Relaxed structures from a DFT study of Ga on Zr's site in HfZrO4 (Cmmm)

They can include metastable forms and reference structures, such as a clean host or a free molecule. Learned potentials proposed many of the starting structures, and made any amorphous part.

A periodic cell (GaHf12O48Zr11, charge -1), relaxed in r2SCAN:
72
Lattice="6.855 -6.8707 0 -6.855 -6.8707 0 0 0 -9.7154" pbc="T T T"
Hf -3.426 -10.25 -9.7
Hf -6.804 -6.87 -9.709
O -4.757 -6.873 -9.666
O -2.097 -6.874 -9.665
Hf -0.051 -6.87 -9.705
Hf -3.426 -3.497 -9.699
O -0.014 -12.414 -8.1
Zr 0.001 -10.307 -8.1
O 3.428 -9.012 -8.099
O -3.427 -8.931 -8.099
O 0.017 -8.201 -8.098
Ga -3.431 -6.878 -8.099
Zr 3.428 -6.874 -8.101
O 0.016 -5.544 -8.098
O -3.427 -4.813 -8.1
O 3.43 -4.732 -8.099
Zr 0.001 -3.433 -8.099
O -0.013 -1.327 -8.1
Hf -3.426 -10.253 -6.498
O -1.342 -10.297 -6.478
O 1.345 -10.317 -6.479
Hf -6.804 -6.871 -6.491
O -4.756 -6.872 -6.535
O -2.093 -6.873 -6.532
Hf -0.046 -6.871 -6.491
O 2.078 -6.871 -6.484
O 4.782 -6.872 -6.485
Hf -3.426 -3.497 -6.5
O -1.342 -3.446 -6.477
O 1.345 -3.428 -6.478
O 0.016 -12.419 -4.864
Zr 0.002 -10.306 -4.863
O 3.429 -8.992 -4.875
O -0.011 -8.196 -4.864
Zr -3.423 -6.872 -4.907
Zr 3.431 -6.874 -4.876
O -0.012 -5.548 -4.864
O 3.43 -4.752 -4.876
Zr 0.002 -3.436 -4.863
O 0.016 -1.324 -4.863
O -3.428 -8.981 -4.847
O -3.427 -4.762 -4.847
O -1.343 -10.32 -3.243
O 1.346 -10.295 -3.242
Hf 3.429 -10.284 -3.241
Hf -6.837 -6.871 -3.242
O -4.769 -6.872 -3.241
O -2.082 -6.873 -3.243
Hf -0.012 -6.873 -3.241
O 2.08 -6.87 -3.243
O 4.779 -6.872 -3.242
Hf 3.429 -3.462 -3.241
O -1.343 -3.423 -3.242
O 1.346 -3.45 -3.242
O 0.015 -12.419 -1.621
Zr 0.002 -10.305 -1.62
O -3.426 -8.982 -1.638
O 3.428 -8.991 -1.611
O -0.01 -8.195 -1.622
Zr -3.425 -6.872 -1.577
Zr 3.428 -6.874 -1.608
O -0.012 -5.549 -1.622
O -3.425 -4.763 -1.638
O 3.429 -4.752 -1.609
Zr 0.002 -3.437 -1.621
O 0.015 -1.324 -1.622
O -1.342 -10.297 -0.006
O 1.345 -10.318 -0.005
O 2.077 -6.871 0
O 4.781 -6.873 0
O -1.342 -3.445 -0.007
O 1.344 -3.427 -0.006

A periodic cell (GaHf12O48Zr11, charge +1), relaxed in r2SCAN:
72
Lattice="6.855 -6.8707 0 -6.855 -6.8707 0 0 0 -9.7154" pbc="T T T"
O 1.328 -10.274 -9.71
Hf 3.411 -10.288 -9.7
O -1.395 -10.243 -9.686
Hf -0.004 -6.861 -9.695
O 4.777 -6.873 -9.701
Hf 6.785 -6.938 -9.685
O 2.102 -6.837 -9.712
O -1.365 -3.422 -9.706
O -4.658 -7.278 -9.562
O -2.065 -6.749 -9.634
O -3.954 -8.372 -8.749
O 0.038 -12.425 -8.133
Zr -0.006 -10.304 -8.093
O 3.413 -8.964 -8.073
O 0.04 -8.192 -8.093
Zr 3.41 -6.862 -8.073
O 0.037 -5.545 -8.072
O -3.449 -4.76 -8.108
O 3.415 -4.615 -8.105
Zr -0.004 -3.448 -8.097
O -0.035 -1.338 -8.065
Ga -3.234 -6.637 -8.016
O -4.707 -6.829 -6.553
O -1.396 -10.273 -6.489
O 1.328 -10.311 -6.467
Hf -6.759 -6.854 -6.486
O -2.062 -6.905 -6.529
Hf 0.006 -6.877 -6.47
O 4.8 -6.814 -6.488
Hf -3.442 -3.475 -6.476
O -1.355 -3.45 -6.474
O 1.367 -3.408 -6.478
O 2.123 -6.836 -6.449
Hf 3.406 -3.62 -6.309
O 0.04 -12.414 -4.851
O -3.436 -9.024 -4.874
O 0.015 -8.198 -4.855
Zr -3.457 -6.898 -4.921
O 0.02 -5.544 -4.858
O -3.439 -4.784 -4.859
Zr -0.02 -3.428 -4.857
O 0.042 -1.307 -4.853
Zr -0.011 -10.302 -4.848
O 3.431 -9.022 -4.846
Zr 3.515 -6.971 -4.848
O 3.426 -4.813 -4.795
O -2.048 -6.878 -3.269
Hf -3.447 -10.275 -3.204
O -1.359 -10.34 -3.228
O 1.326 -10.301 -3.223
Hf -6.784 -6.861 -3.216
O -4.711 -6.878 -3.212
Hf 0.05 -6.868 -3.248
O 2.119 -6.891 -3.243
O 4.816 -6.857 -3.21
Hf -3.455 -3.488 -3.228
O -1.373 -3.457 -3.25
O 1.335 -3.436 -3.234
O -3.397 -8.962 -1.67
Zr -0.022 -10.303 -1.602
O 3.431 -8.993 -1.626
O -0.022 -8.189 -1.608
Zr -3.241 -6.865 -1.634
Zr 3.425 -6.898 -1.626
O -0.014 -5.558 -1.63
O -3.478 -4.785 -1.578
O 3.413 -4.737 -1.605
Zr -0.04 -3.452 -1.626
O -0.003 -1.333 -1.619
O 0.106 -12.442 -1.54
Hf 3.374 -3.428 -0.073
O 1.309 -3.484 -0.029

A periodic cell (GaHf12O48Zr11, charge +3), relaxed in r2SCAN:
72
Lattice="6.855 -6.8707 0 -6.855 -6.8707 0 0 0 -9.7154" pbc="T T T"
O 1.347 -10.32 -9.712
O 4.706 -6.871 -9.71
Hf 6.625 -6.869 -9.675
O 1.348 -3.422 -9.713
O -0.091 -12.419 -8.103
Zr -0.026 -10.295 -8.114
O 3.397 -9.004 -8.122
O -3.291 -8.896 -8.14
O -0.044 -8.176 -8.127
Ga -2.757 -6.893 -8.133
Zr 3.28 -6.874 -8.111
O -0.035 -5.563 -8.127
O -3.293 -4.85 -8.141
O 3.396 -4.742 -8.122
Zr -0.022 -3.444 -8.115
O -0.085 -1.319 -8.103
O -4.665 -6.858 -7.992
O -4.906 -6.863 -6.631
O 1.348 -10.351 -6.525
Hf -3.433 -10.293 -6.502
O -1.355 -10.304 -6.482
O -2.054 -6.871 -6.456
Hf 0.028 -6.869 -6.483
O 2.065 -6.874 -6.47
O 4.67 -6.871 -6.525
Hf 6.629 -6.868 -6.458
Hf -3.433 -3.455 -6.502
O -1.355 -3.44 -6.484
O 1.348 -3.391 -6.524
O 0.023 -12.442 -4.874
Zr 0.008 -10.306 -4.874
O -3.464 -8.954 -4.895
O 3.426 -8.993 -4.886
O 0.034 -8.198 -4.881
Zr -3.429 -6.873 -4.918
Zr 3.433 -6.874 -4.856
O 0.034 -5.542 -4.88
O -3.464 -4.791 -4.894
O 3.425 -4.752 -4.885
Zr 0.009 -3.435 -4.874
O 0.023 -1.298 -4.876
O -2.045 -6.872 -3.376
O -1.346 -10.314 -3.255
O 1.35 -10.319 -3.258
Hf 3.426 -10.303 -3.267
O -4.711 -6.873 -3.257
Hf 0.081 -6.871 -3.28
O 2.106 -6.872 -3.255
O -1.346 -3.427 -3.255
O 1.35 -3.422 -3.258
Hf 3.426 -3.441 -3.267
Hf -6.797 -6.871 -3.217
O 4.806 -6.873 -3.249
Zr -3.217 -6.873 -1.804
O -0.019 -8.19 -1.661
Zr 3.437 -6.873 -1.671
O -0.019 -5.551 -1.662
O 0.078 -12.446 -1.563
Zr 0.012 -10.311 -1.642
O 3.43 -8.996 -1.644
O -3.473 -8.93 -1.625
O -3.474 -4.814 -1.626
O 3.429 -4.748 -1.644
Zr 0.012 -3.43 -1.642
O 0.077 -1.295 -1.562
O -2.075 -6.87 -0.088
O 2.068 -6.873 -0.06
Hf -3.43 -10.289 -0.03
O -1.353 -10.316 -0.039
Hf 0.036 -6.869 -0.049
Hf -3.431 -3.458 -0.031
O -1.354 -3.428 -0.037

A periodic cell (GaHf12O48Zr11, atomic moments summing to 0.9 μB), relaxed in r2SCAN:
72
Lattice="6.855 -6.8707 0 -6.855 -6.8707 0 0 0 -9.7154" pbc="T T T"
Hf -3.426 -10.256 -9.702
Hf -6.81 -6.871 -9.708
O -4.757 -6.872 -9.66
O -2.094 -6.873 -9.661
Hf -0.042 -6.871 -9.707
Hf -3.426 -3.489 -9.702
O -0.012 -12.414 -8.099
Zr 0.001 -10.307 -8.1
O 3.429 -9.011 -8.1
O -3.426 -8.926 -8.1
O 0.015 -8.2 -8.1
Ga -3.428 -6.875 -8.1
Zr 3.429 -6.873 -8.1
O 0.015 -5.543 -8.101
O -3.426 -4.818 -8.1
O 3.429 -4.734 -8.1
Zr 0.001 -3.435 -8.099
O -0.012 -1.33 -8.099
Hf -3.426 -10.257 -6.497
O -1.344 -10.297 -6.479
O 1.347 -10.317 -6.481
Hf -6.811 -6.871 -6.491
O -4.756 -6.872 -6.54
O -2.094 -6.872 -6.54
Hf -0.042 -6.871 -6.492
O 2.076 -6.872 -6.484
O 4.782 -6.872 -6.485
Hf -3.426 -3.49 -6.497
O -1.344 -3.446 -6.479
O 1.347 -3.428 -6.48
O 0.017 -12.418 -4.865
Zr 0.002 -10.306 -4.863
O 3.429 -8.992 -4.875
O -0.013 -8.195 -4.864
Zr -3.423 -6.873 -4.904
Zr 3.429 -6.873 -4.875
O -0.014 -5.548 -4.864
O 3.429 -4.752 -4.875
Zr 0.002 -3.437 -4.863
O 0.017 -1.325 -4.864
O -3.428 -8.979 -4.849
O -3.427 -4.765 -4.849
O -1.344 -10.319 -3.241
O 1.347 -10.296 -3.242
Hf 3.429 -10.284 -3.242
Hf -6.84 -6.872 -3.242
O -4.768 -6.872 -3.241
O -2.084 -6.872 -3.243
Hf -0.011 -6.872 -3.241
O 2.078 -6.872 -3.241
O 4.781 -6.872 -3.243
Hf 3.429 -3.461 -3.241
O -1.344 -3.425 -3.241
O 1.347 -3.449 -3.242
O 0.016 -12.419 -1.62
Zr 0.002 -10.307 -1.62
O -3.425 -8.979 -1.635
O 3.429 -8.992 -1.61
O -0.013 -8.195 -1.62
Zr -3.427 -6.872 -1.581
Zr 3.43 -6.873 -1.609
O -0.014 -5.548 -1.619
O -3.425 -4.765 -1.635
O 3.429 -4.752 -1.609
Zr 0.001 -3.436 -1.62
O 0.017 -1.325 -1.62
O -1.344 -10.298 -0.003
O 1.347 -10.318 -0.004
O 2.077 -6.872 0.001
O 4.782 -6.873 0
O -1.344 -3.445 -0.003
O 1.347 -3.427 -0.004

A periodic cell (GaHf12O48Zr11, charge -3), relaxed in r2SCAN:
72
Lattice="6.855 -6.8707 0 -6.855 -6.8707 0 0 0 -9.7154" pbc="T T T"
Hf -3.424 -10.257 -9.693
Hf -6.795 -6.872 -9.702
Hf -3.424 -3.487 -9.693
O -4.761 -6.872 -9.64
O 0.005 -12.415 -8.095
Zr 0.002 -10.307 -8.098
O -3.427 -8.974 -8.1
O 3.428 -8.987 -8.1
O 0 -8.198 -8.106
Ga -3.429 -6.876 -8.099
Zr 3.427 -6.872 -8.097
O -0.002 -5.546 -8.105
O -3.426 -4.768 -8.1
O 3.429 -4.757 -8.1
Zr 0.003 -3.437 -8.098
O 0.005 -1.328 -8.095
O -2.091 -6.873 -6.559
Hf -3.427 -10.258 -6.506
O -1.348 -10.316 -6.482
O 1.35 -10.312 -6.473
Hf -6.776 -6.872 -6.478
O -4.752 -6.873 -6.484
Hf -0.058 -6.872 -6.495
O 2.079 -6.872 -6.479
O 4.779 -6.873 -6.484
Hf -3.428 -3.487 -6.506
O -1.348 -3.426 -6.482
O 1.349 -3.432 -6.473
O -0.013 -12.419 -4.857
Zr -0.007 -10.308 -4.864
O -3.39 -8.99 -4.851
O 3.423 -8.983 -4.862
O -0.002 -8.2 -4.865
Zr -3.359 -6.872 -4.9
Zr 3.442 -6.872 -4.875
O -0.004 -5.544 -4.866
O -3.389 -4.755 -4.852
O 3.424 -4.761 -4.864
Zr -0.007 -3.436 -4.863
O -0.012 -1.325 -4.857
O -4.792 -6.871 -3.306
O -1.349 -10.302 -3.236
O 1.352 -10.314 -3.249
Hf 3.43 -10.293 -3.242
Hf -6.828 -6.872 -3.235
O -2.06 -6.873 -3.18
Hf -0.022 -6.872 -3.249
O 2.086 -6.871 -3.246
O 4.772 -6.871 -3.238
Hf 3.429 -3.452 -3.243
O -1.349 -3.441 -3.236
O 1.352 -3.433 -3.249
O 0.005 -12.415 -1.618
Zr 0.011 -10.307 -1.621
O -3.462 -8.99 -1.633
O 3.434 -8.983 -1.622
O 0.017 -8.196 -1.627
Zr -3.492 -6.872 -1.585
Zr 3.418 -6.873 -1.609
O 0.015 -5.548 -1.627
O -3.461 -4.754 -1.633
O 3.435 -4.76 -1.62
Zr 0.011 -3.437 -1.622
O 0.006 -1.328 -1.618
O -1.345 -10.3 -0.01
O 1.351 -10.297 -0.003
O -2.099 -6.873 -0.003
Hf -0.077 -6.872 -0.007
O 2.08 -6.871 0
O 4.777 -6.873 -0.001
O -1.346 -3.442 -0.01
O 1.351 -3.447 -0.003

A periodic cell (GaHf12O48Zr11, charge -2, atomic moments summing to 0.8 μB), relaxed in r2SCAN:
72
Lattice="6.855 -6.8707 0 -6.855 -6.8707 0 0 0 -9.7154" pbc="T T T"
Hf -3.426 -10.257 -9.698
Hf -6.801 -6.872 -9.706
O -4.761 -6.874 -9.653
O -2.101 -6.875 -9.686
Hf -0.064 -6.873 -9.713
O 2.075 -6.873 -9.713
Hf -3.426 -3.492 -9.696
O -0.007 -12.416 -8.097
Zr -0.001 -10.308 -8.1
O -3.428 -8.957 -8.098
O 3.426 -8.999 -8.1
O 0.008 -8.201 -8.1
Ga -3.422 -6.882 -8.101
Zr 3.429 -6.874 -8.098
O 0.006 -5.545 -8.101
O -3.428 -4.787 -8.099
O 3.429 -4.747 -8.101
Zr 0 -3.436 -8.1
O -0.006 -1.329 -8.098
Hf -3.429 -10.259 -6.502
O -1.346 -10.308 -6.48
O 1.344 -10.315 -6.474
Hf -6.787 -6.872 -6.484
O -4.754 -6.875 -6.513
O -2.095 -6.875 -6.548
Hf -0.054 -6.873 -6.493
O 2.075 -6.872 -6.481
O 4.778 -6.873 -6.483
Hf -3.429 -3.491 -6.503
O -1.346 -3.437 -6.479
O 1.345 -3.432 -6.473
O 0.001 -12.419 -4.857
Zr -0.006 -10.308 -4.862
O 3.425 -8.988 -4.867
O -0.013 -8.198 -4.865
Zr -3.393 -6.874 -4.907
Zr 3.435 -6.875 -4.875
O -0.014 -5.547 -4.865
O 3.426 -4.758 -4.869
Zr -0.006 -3.436 -4.862
O 0.002 -1.326 -4.856
O -3.408 -8.987 -4.849
O -3.407 -4.76 -4.849
O -4.78 -6.872 -3.273
O -1.348 -10.312 -3.237
O 1.348 -10.306 -3.246
Hf 3.427 -10.289 -3.242
Hf -6.835 -6.872 -3.237
O -2.073 -6.875 -3.208
Hf -0.021 -6.873 -3.245
O 2.08 -6.871 -3.246
O 4.773 -6.873 -3.238
Hf 3.428 -3.459 -3.242
O -1.348 -3.433 -3.237
O 1.348 -3.443 -3.247
O 0.012 -12.418 -1.619
Zr 0.006 -10.308 -1.62
O -3.447 -8.988 -1.637
O 3.428 -8.988 -1.616
O 0.003 -8.197 -1.626
Zr -3.461 -6.874 -1.582
Zr 3.416 -6.875 -1.608
O 0 -5.549 -1.625
O -3.445 -4.76 -1.636
O 3.43 -4.758 -1.614
Zr 0.006 -3.437 -1.62
O 0.013 -1.328 -1.62
O -1.345 -10.301 -0.009
O 1.346 -10.309 -0.004
O 4.776 -6.874 -0.003
O -1.344 -3.443 -0.01
O 1.346 -3.438 -0.004

A periodic cell (GaHf12O48Zr11, charge +2, atomic moments summing to 0.9 μB), relaxed in r2SCAN:
72
Lattice="6.855 -6.8707 0 -6.855 -6.8707 0 0 0 -9.7154" pbc="T T T"
O 1.329 -10.269 -9.71
Hf 3.408 -10.283 -9.699
O -1.395 -10.242 -9.684
Hf 0.014 -6.87 -9.689
O 4.768 -6.873 -9.704
Hf 6.762 -6.926 -9.687
O 2.1 -6.84 -9.711
O -1.365 -3.416 -9.705
O -4.676 -7.287 -9.592
O -2.079 -6.771 -9.605
O -3.943 -8.317 -8.805
O 0.036 -12.423 -8.134
Zr -0.009 -10.311 -8.089
O 3.414 -8.962 -8.073
O 0.032 -8.191 -8.089
Zr 3.411 -6.86 -8.069
O 0.029 -5.544 -8.076
O -3.445 -4.753 -8.106
O 3.419 -4.624 -8.108
Zr -0.017 -3.441 -8.09
O -0.034 -1.334 -8.071
Ga -3.226 -6.609 -7.979
O -4.699 -6.838 -6.575
O -1.395 -10.273 -6.487
O 1.33 -10.303 -6.467
Hf -6.768 -6.854 -6.491
O -2.053 -6.904 -6.515
Hf 0.014 -6.875 -6.461
O 2.122 -6.837 -6.45
O 4.803 -6.818 -6.485
Hf -3.444 -3.459 -6.471
O -1.355 -3.446 -6.467
O 1.372 -3.406 -6.487
Hf 3.411 -3.633 -6.309
O 0.048 -12.415 -4.856
O -3.44 -9.027 -4.879
Zr -3.461 -6.902 -4.92
O 0.024 -5.539 -4.855
O -3.44 -4.791 -4.864
Zr -0.013 -3.425 -4.856
O 0.054 -1.303 -4.855
Zr -0.009 -10.3 -4.847
O 3.431 -9.025 -4.836
O 0.014 -8.195 -4.848
Zr 3.515 -6.973 -4.846
O 3.427 -4.82 -4.792
O -2.051 -6.884 -3.273
Hf -3.443 -10.279 -3.213
O -1.358 -10.341 -3.229
O 1.33 -10.306 -3.221
Hf -6.791 -6.854 -3.217
O -4.709 -6.88 -3.208
Hf 0.05 -6.864 -3.247
O 2.114 -6.889 -3.24
O 4.815 -6.862 -3.212
Hf -3.452 -3.499 -3.228
O -1.369 -3.459 -3.247
O 1.336 -3.439 -3.227
O -3.388 -8.973 -1.669
Zr -3.254 -6.876 -1.655
Zr -0.02 -10.305 -1.605
O 3.429 -9.001 -1.631
O -0.03 -8.184 -1.604
Zr 3.422 -6.914 -1.63
O -0.029 -5.555 -1.612
O -3.464 -4.796 -1.568
O 3.413 -4.75 -1.613
Zr -0.043 -3.435 -1.624
O -0.006 -1.327 -1.619
O 0.101 -12.439 -1.542
Hf 3.385 -3.463 -0.092
O 1.321 -3.462 -0.015

A periodic cell (GaHf12O48Zr11, charge -3), relaxed in r2SCAN:
72
Lattice="6.855 -6.8707 0 -6.855 -6.8707 0 0 0 -9.7154" pbc="T T T"
Hf -3.437 -10.266 -9.676
O -1.351 -10.289 -9.704
O 1.331 -10.271 -9.701
Hf 3.418 -10.302 -9.673
Hf -6.832 -6.851 -9.697
Hf -0.04 -6.849 -9.707
O 2.079 -6.848 -9.7
O 4.76 -6.849 -9.704
O -1.35 -3.407 -9.704
O 1.33 -3.426 -9.701
O -0.005 -12.392 -8.075
Zr -0.011 -10.282 -8.081
O -3.438 -9.065 -8.079
O 3.418 -8.926 -8.078
O -0.016 -8.175 -8.08
Ga -3.427 -6.849 -8.074
Zr 3.424 -6.849 -8.077
O -0.016 -5.521 -8.079
O 3.42 -4.771 -8.078
O -3.438 -4.632 -8.077
Zr -0.011 -3.412 -8.078
O -0.003 -1.306 -8.075
Hf -3.438 -10.265 -6.484
O -1.349 -10.296 -6.455
O 1.328 -10.276 -6.454
Hf 3.416 -10.301 -6.482
O 4.762 -6.852 -6.452
Hf -0.035 -6.847 -6.458
O 2.079 -6.847 -6.454
O -1.35 -3.402 -6.454
O 1.331 -3.422 -6.454
Hf -6.832 -6.847 -6.449
O -4.86 -6.853 -6.293
O -2.008 -6.849 -6.297
Zr -3.427 -6.849 -4.868
O -0.067 -12.385 -4.824
Zr -0.012 -10.283 -4.837
O -3.428 -8.984 -4.832
O 3.416 -8.949 -4.825
O 0.049 -8.187 -4.829
Zr 3.42 -6.849 -4.84
O 0.049 -5.511 -4.829
O -3.432 -4.715 -4.834
O 3.418 -4.749 -4.824
Zr -0.012 -3.413 -4.838
O -0.064 -1.316 -4.821
Hf 0.009 -13.72 -3.215
Hf -3.438 -10.29 -3.22
O -1.356 -10.256 -3.218
O 1.337 -10.313 -3.222
Hf 3.418 -10.279 -3.223
O -4.816 -6.849 -3.234
O -2.057 -6.849 -3.211
Hf -0.027 -6.848 -3.225
O 2.075 -6.849 -3.222
O 4.764 -6.849 -3.219
O -1.356 -3.442 -3.219
O 1.336 -3.387 -3.223
O -0.063 -12.382 -1.611
Zr -0.007 -10.285 -1.602
O -3.447 -8.981 -1.607
O 3.419 -8.95 -1.618
O 0.053 -8.184 -1.619
Zr -3.448 -6.846 -1.578
Zr 3.416 -6.85 -1.6
O 0.052 -5.513 -1.618
O -3.447 -4.713 -1.608
O 3.42 -4.75 -1.615
Zr -0.006 -3.414 -1.603
O -0.063 -1.316 -1.611
O -2.011 -6.847 -0.159
O -4.861 -6.848 -0.132

A periodic cell (GaHf24O96Zr23, charge -1), relaxed in r2SCAN:
144
Lattice="-13.71 0 0 -6.855 -6.8707 9.7154 -6.855 6.8707 9.7154" pbc="T T T"
Hf -13.668 0 0.013
Hf -6.899 0 0.013
O -4.775 0 0
O -2.081 -0.001 0.001
O -11.618 0 0.077
O -8.949 -0.001 0.078
Ga -10.287 -0.002 1.619
Zr -3.428 0 1.619
O -15.791 -0.001 3.238
Hf -13.667 0 3.226
O -11.617 0 3.16
O -8.949 -0.001 3.162
Hf -6.899 0 3.226
O -4.775 0 3.239
Zr -10.282 0 4.764
Zr -3.427 0 4.842
Zr -13.71 -3.435 4.858
Zr -6.855 -3.435 4.858
O -10.283 -2.11 4.858
O -3.427 -2.115 4.859
O -13.7 -1.326 4.855
O -6.864 -1.326 4.855
O -13.7 1.325 4.855
O -6.865 1.325 4.855
O -10.283 2.11 4.858
O -3.427 2.115 4.859
Zr -13.71 3.435 4.858
Zr -6.855 3.435 4.858
O -11.627 0 6.442
O -8.938 -0.001 6.441
Hf -17.137 -3.425 6.491
O -15.055 -3.429 6.479
O -12.364 -3.442 6.476
Hf -10.282 -3.445 6.463
O -8.201 -3.442 6.475
O -5.509 -3.429 6.479
O -15.788 0 6.475
Hf -13.702 0 6.47
Hf -6.862 0 6.47
O -4.777 0 6.474
Hf -17.137 3.425 6.491
O -15.056 3.429 6.479
O -12.364 3.442 6.476
Hf -10.282 3.445 6.463
O -8.2 3.442 6.476
O -5.509 3.429 6.479
O -13.72 -5.546 8.099
O -6.846 -5.546 8.099
O -17.137 -4.761 8.096
O -10.283 -4.756 8.095
Zr -13.71 -3.436 8.097
Zr -6.855 -3.436 8.097
O -17.138 -2.116 8.11
O -10.283 -2.113 8.084
O -13.706 -1.322 8.094
O -6.859 -1.322 8.094
Zr -17.137 0 8.092
Zr -10.283 0 8.057
O -13.706 1.322 8.094
O -6.859 1.322 8.094
O -17.137 2.116 8.111
O -10.282 2.112 8.084
Zr -13.71 3.436 8.097
Zr -6.855 3.436 8.097
O -17.137 4.761 8.096
O -10.283 4.756 8.096
O -13.72 5.545 8.099
O -6.845 5.545 8.099
Hf -17.137 -3.488 9.741
O -19.225 -3.438 9.716
O -15.05 -3.437 9.716
O -12.362 -3.428 9.712
Hf -10.282 -3.43 9.71
O -8.202 -3.427 9.712
O -18.486 0 9.718
O -15.789 0 9.718
Hf -13.704 0 9.713
O -11.624 0 9.704
O -8.941 0 9.704
Hf -6.861 0 9.713
O -19.225 3.437 9.716
O -15.05 3.438 9.716
O -12.362 3.427 9.712
Hf -10.282 3.429 9.71
O -8.202 3.427 9.712
Hf -17.137 3.487 9.741
O -20.589 -5.542 11.335
O -13.687 -5.542 11.335
O -17.138 -4.815 11.335
O -10.282 -4.749 11.335
Zr -20.568 -3.438 11.335
Zr -13.707 -3.438 11.335
O -17.137 -2.131 11.335
O -10.283 -2.11 11.335
O -20.571 -1.321 11.335
O -13.704 -1.322 11.335
Zr -17.137 0 11.335
Zr -10.282 0 11.335
O -20.571 1.321 11.335
O -13.704 1.321 11.335
O -17.137 2.132 11.335
O -10.282 2.11 11.335
Zr -20.568 3.438 11.335
Zr -13.707 3.439 11.335
O -10.283 4.748 11.335
O -17.139 4.816 11.335
O -20.589 5.541 11.335
O -13.686 5.542 11.335
Hf -17.137 -3.488 12.929
Hf -17.137 3.487 12.93
O -21.912 -3.427 12.958
O -19.225 -3.438 12.954
O -15.05 -3.438 12.954
O -12.362 -3.427 12.958
Hf -10.282 -3.43 12.96
O -22.651 0 12.966
Hf -20.571 0 12.957
O -18.486 0 12.952
O -15.789 0 12.952
Hf -13.704 0 12.956
O -11.624 0 12.965
O -21.912 3.427 12.958
O -19.225 3.437 12.954
O -15.05 3.438 12.954
O -12.362 3.427 12.958
Hf -10.282 3.429 12.96
O -23.993 -2.113 14.587
O -17.137 -2.116 14.56
O -20.569 -1.323 14.576
O -13.706 -1.322 14.576
Zr -23.993 0 14.612
Zr -17.137 0 14.578
O -20.57 1.322 14.576
O -13.706 1.322 14.576
O -23.992 2.113 14.586
O -17.137 2.117 14.559
O -22.649 -0.001 16.228
Hf -20.573 0 16.2
O -18.487 0 16.195
O -15.788 0 16.196
Hf -13.702 0 16.2
O -11.627 0 16.228
Zr -17.138 0 17.828
Zr -23.992 0 17.905

A periodic cell (GaHf24O96Zr23, charge +1), relaxed in r2SCAN:
144
Lattice="-13.71 0 0 -6.855 -6.8707 9.7154 -6.855 6.8707 9.7154" pbc="T T T"
Zr -3.432 -0.016 1.646
Ga -10.084 0.23 1.703
O -15.759 0.003 3.228
Hf -13.617 0.004 3.222
O -11.56 0.031 3.159
O -8.915 -0.047 3.175
Hf -6.844 -0.005 3.234
O -4.753 -0.021 3.249
O -13.676 -1.318 4.849
Zr -17.093 -0.012 4.848
Zr -10.294 -0.029 4.795
O -13.676 1.322 4.848
O -10.279 2.089 4.847
O -3.423 2.103 4.833
Zr -6.854 3.429 4.849
Zr -13.722 -3.426 4.861
Zr -6.859 -3.433 4.862
O -10.285 -2.157 4.86
O -17.126 -2.127 4.865
O -6.854 -1.332 4.853
O -6.856 1.315 4.851
Zr -13.706 3.431 4.855
Hf -17.148 3.434 6.423
O -8.197 -3.46 6.498
Hf -17.14 -3.45 6.475
O -15.056 -3.442 6.48
O -12.354 -3.431 6.478
O -5.509 -3.439 6.468
O -15.774 0.007 6.483
Hf -13.691 0.01 6.473
O -11.611 -0.012 6.455
O -8.932 -0.026 6.451
Hf -6.851 -0.011 6.469
O -4.757 0.001 6.47
O -15.061 3.421 6.46
O -12.373 3.443 6.492
Hf -10.294 3.397 6.483
O -8.218 3.421 6.455
O -5.519 3.423 6.473
Hf -10.277 -3.407 6.559
O -17.102 4.768 8.01
O -13.691 -5.54 8.087
O -17.175 -4.779 8.124
O -10.277 -4.767 8.114
Zr -6.831 -3.453 8.107
Zr -13.698 -3.425 8.098
O -17.127 -2.115 8.091
O -10.274 -2.111 8.126
O -13.701 -1.312 8.094
O -6.835 -1.34 8.094
Zr -17.133 -0.018 8.083
Zr -10.264 0.008 8.071
O -13.713 1.337 8.096
O -6.872 1.301 8.089
O -17.149 2.13 8.079
O -10.28 2.104 8.1
Zr -6.896 3.405 8.079
Zr -13.741 3.45 8.095
O -10.283 4.744 8.089
O -6.864 5.522 8.088
O -13.744 5.567 8.104
O -6.741 -5.589 8.164
Hf -17.188 3.441 9.6
O -11.613 -6.868 9.715
Hf -13.708 -6.845 9.732
O -8.189 -3.454 9.713
O -19.204 -3.407 9.722
Hf -17.125 -3.421 9.719
O -15.047 -3.427 9.712
O -12.354 -3.432 9.716
Hf -10.274 -3.449 9.744
O -18.471 0.028 9.716
O -15.792 0.034 9.719
Hf -13.694 0.011 9.714
O -11.617 0.006 9.706
O -8.927 -0.006 9.708
Hf -6.852 -0.021 9.713
O -19.252 3.382 9.68
O -12.387 3.433 9.708
Hf -10.301 3.435 9.721
O -8.218 3.432 9.721
O -15.106 3.508 9.739
O -8.927 6.833 9.719
Hf -6.926 6.79 9.737
O -15.777 -6.74 9.794
O -18.38 6.446 9.849
O -17.66 5.38 10.663
O -20.517 -5.573 11.29
O -17.145 -4.765 11.318
O -10.275 -4.771 11.336
Zr -20.552 -3.45 11.333
Zr -13.7 -3.425 11.335
O -17.13 -2.09 11.346
O -10.272 -2.114 11.334
O -20.549 -1.332 11.339
O -13.707 -1.31 11.337
Zr -17.135 0.026 11.326
Zr -10.267 0.002 11.322
O -20.56 1.309 11.334
O -13.713 1.336 11.336
O -10.289 2.109 11.334
O -17.145 2.267 11.322
Zr -20.569 3.41 11.327
Zr -13.722 3.447 11.331
O -10.292 4.748 11.339
O -13.68 5.554 11.325
O -13.668 -5.536 11.353
O -20.593 5.517 11.356
Hf -17.137 -3.468 12.946
O -21.901 -3.447 12.947
O -15.056 -3.435 12.947
Hf -10.274 -3.442 12.941
O -11.62 0.007 12.949
O -15.786 0.05 12.949
O -19.195 3.453 12.949
O -15.106 3.48 12.941
O -19.211 -3.44 12.953
O -12.357 -3.426 12.953
O -22.639 0.003 12.959
Hf -20.561 -0.006 12.956
O -18.457 0.049 12.962
Hf -13.694 0.007 12.955
O -21.909 3.412 12.956
O -12.379 3.43 12.957
Hf -10.287 3.426 12.955
Hf -17.155 3.248 13.141
O -17.135 -2.144 14.569
O -10.279 -2.111 14.553
O -20.542 -1.323 14.573
O -13.695 -1.317 14.578
Zr -17.094 -0.096 14.585
Zr -10.299 0.001 14.568
O -20.542 1.328 14.572
O -13.698 1.324 14.583
O -10.285 2.105 14.577
O -17.131 2.057 14.659
O -22.612 0.01 16.183
Hf -20.52 0.008 16.187
O -18.457 -0.029 16.189
O -15.763 -0.003 16.209
Hf -13.657 -0.007 16.208
O -11.581 -0.002 16.233
Zr -23.825 -0.005 17.813
Zr -17.141 -0.017 17.813
